Relaxed structures: V3Pd2

In V3Pd2, one V atom in 15 (13-fold site) was replaced by Ti, Ta or W. All runs used one cell of 25 atoms, in which the atoms and the lattice relaxed.

V3Pd2 (I4/mmm), relaxed in PBEsol:
{"group": "I4/mmm", "cell": {"a": 2.955, "c": 15.578}, "sites": [["Pd", "4e", 0, 0, 0.1886], ["V", "2a", 0, 0, 0], ["V", "4e", 0, 0, 0.4087]]}

V3Pd2 (I4/mmm), relaxed in HSE06:
{"group": "I4/mmm", "cell": {"a": 2.957, "c": 15.745}, "sites": [["Pd", "4e", 0, 0, 0.1872], ["V", "2a", 0, 0, 0], ["V", "4e", 0, 0, 0.4091]]}

Ti substituting for V (13-fold site) in V3Pd2 (I4/mmm), 1 in 15, relaxed in r2SCAN:
{"group": "I4", "cell": {"a": 6.688, "c": 15.672}, "sites": [["Pd", "2a", 0, 0, 0.0104], ["Pd", "2a", 0, 0, 0.388], ["Pd", "8c", 0.1019, 0.7009, 0.5122], ["Pd", "8c", 0.103, 0.6927, 0.889], ["Ti", "2a", 0, 0, 0.8021], ["V", "2a", 0, 0, 0.1988], ["V", "2a", 0, 0, 0.6084], ["V", "8c", 0.0992, 0.7003, 0.2903], ["V", "8c", 0.1008, 0.6996, 0.1074], ["V", "8c", 0.1015, 0.6975, 0.6992]]}

Ti substituting for V (13-fold site) in V3Pd2 (I4/mmm), 1 in 15, relaxed in PBEsol:
{"group": "I4", "cell": {"a": 6.64, "c": 15.556}, "sites": [["Pd", "2a", 0, 0, 0.0098], ["Pd", "2a", 0, 0, 0.3885], ["Pd", "8c", 0.102, 0.701, 0.5117], ["Pd", "8c", 0.1027, 0.6927, 0.8894], ["Ti", "2a", 0, 0, 0.8013], ["V", "2a", 0, 0, 0.1988], ["V", "2a", 0, 0, 0.6086], ["V", "8c", 0.0992, 0.7004, 0.29], ["V", "8c", 0.1005, 0.6996, 0.1078], ["V", "8c", 0.1013, 0.6977, 0.6993]]}

Ti substituting for V (13-fold site) in V3Pd2 (I4/mmm), 1 in 15, relaxed in HSE06:
{"group": "I4", "cell": {"a": 6.644, "c": 15.745}, "sites": [["Pd", "2a", 0, 0, 0.0115], ["Pd", "2a", 0, 0, 0.387], ["Pd", "8c", 0.1016, 0.7006, 0.5131], ["Pd", "8c", 0.1033, 0.6927, 0.8881], ["Ti", "2a", 0, 0, 0.803], ["V", "2a", 0, 0, 0.1986], ["V", "2a", 0, 0, 0.6088], ["V", "8c", 0.0993, 0.7, 0.2892], ["V", "8c", 0.1019, 0.6992, 0.1082], ["V", "8c", 0.1023, 0.697, 0.6991]]}

Ta substituting for V (13-fold site) in V3Pd2 (I4/mmm), 1 in 15, relaxed in r2SCAN:
{"group": "I4", "cell": {"a": 6.712, "c": 15.657}, "sites": [["Pd", "2a", 0, 0, 0.009], ["Pd", "2a", 0, 0, 0.3876], ["Pd", "8c", 0.1025, 0.7024, 0.5128], ["Pd", "8c", 0.1046, 0.6875, 0.8904], ["Ta", "2a", 0, 0, 0.8012], ["V", "2a", 0, 0, 0.1982], ["V", "2a", 0, 0, 0.6091], ["V", "8c", 0.0991, 0.7001, 0.1068], ["V", "8c", 0.0997, 0.7012, 0.2899], ["V", "8c", 0.1017, 0.6965, 0.6988]]}

Ta substituting for V (13-fold site) in V3Pd2 (I4/mmm), 1 in 15, relaxed in PBEsol:
{"group": "I4", "cell": {"a": 6.668, "c": 15.535}, "sites": [["Pd", "2a", 0, 0, 0.0082], ["Pd", "2a", 0, 0, 0.3882], ["Pd", "8c", 0.1028, 0.7026, 0.5124], ["Pd", "8c", 0.1046, 0.687, 0.8908], ["Ta", "2a", 0, 0, 0.8011], ["V", "2a", 0, 0, 0.1982], ["V", "2a", 0, 0, 0.6093], ["V", "8c", 0.099, 0.7001, 0.107], ["V", "8c", 0.0997, 0.7014, 0.2897], ["V", "8c", 0.1015, 0.6965, 0.6988]]}

Ta substituting for V (13-fold site) in V3Pd2 (I4/mmm), 1 in 15, relaxed in HSE06:
{"group": "I4", "cell": {"a": 6.67, "c": 15.723}, "sites": [["Pd", "2a", 0, 0, 0.0102], ["Pd", "2a", 0, 0, 0.3866], ["Pd", "8c", 0.1022, 0.7023, 0.5138], ["Pd", "8c", 0.105, 0.6877, 0.8896], ["Ta", "2a", 0, 0, 0.8013], ["V", "2a", 0, 0, 0.1982], ["V", "2a", 0, 0, 0.6098], ["V", "8c", 0.0991, 0.7011, 0.2889], ["V", "8c", 0.0992, 0.6998, 0.1075], ["V", "8c", 0.1023, 0.696, 0.6988]]}

W substituting for V (13-fold site) in V3Pd2 (I4/mmm), 1 in 15, relaxed in r2SCAN:
{"group": "I4", "cell": {"a": 6.691, "c": 15.65}, "sites": [["Pd", "2a", 0, 0, 0.0103], ["Pd", "2a", 0, 0, 0.3878], ["Pd", "8c", 0.1008, 0.7016, 0.5126], ["Pd", "8c", 0.1019, 0.6929, 0.8899], ["V", "2a", 0, 0, 0.1993], ["V", "2a", 0, 0, 0.6088], ["V", "8c", 0.0991, 0.7004, 0.1075], ["V", "8c", 0.1002, 0.7012, 0.291], ["V", "8c", 0.1005, 0.6981, 0.6993], ["W", "2a", 0, 0, 0.7929]]}

W substituting for V (13-fold site) in V3Pd2 (I4/mmm), 1 in 15, relaxed in PBEsol:
{"group": "I4", "cell": {"a": 6.646, "c": 15.537}, "sites": [["Pd", "2a", 0, 0, 0.0096], ["Pd", "2a", 0, 0, 0.3882], ["Pd", "8c", 0.101, 0.7018, 0.5122], ["Pd", "8c", 0.102, 0.6924, 0.8904], ["V", "2a", 0, 0, 0.1992], ["V", "2a", 0, 0, 0.6093], ["V", "8c", 0.0992, 0.7004, 0.1077], ["V", "8c", 0.1003, 0.7013, 0.2907], ["V", "8c", 0.1006, 0.6978, 0.6992], ["W", "2a", 0, 0, 0.7933]]}

W substituting for V (13-fold site) in V3Pd2 (I4/mmm), 1 in 15, relaxed in HSE06:
{"group": "I4", "cell": {"a": 6.648, "c": 15.708}, "sites": [["Pd", "2a", 0, 0, 0.0113], ["Pd", "2a", 0, 0, 0.3868], ["Pd", "8c", 0.1006, 0.7016, 0.5134], ["Pd", "8c", 0.1021, 0.6931, 0.8891], ["V", "2a", 0, 0, 0.1993], ["V", "2a", 0, 0, 0.6095], ["V", "8c", 0.099, 0.7004, 0.1082], ["V", "8c", 0.0997, 0.7011, 0.2902], ["V", "8c", 0.1007, 0.6978, 0.6993], ["W", "2a", 0, 0, 0.7925]]}
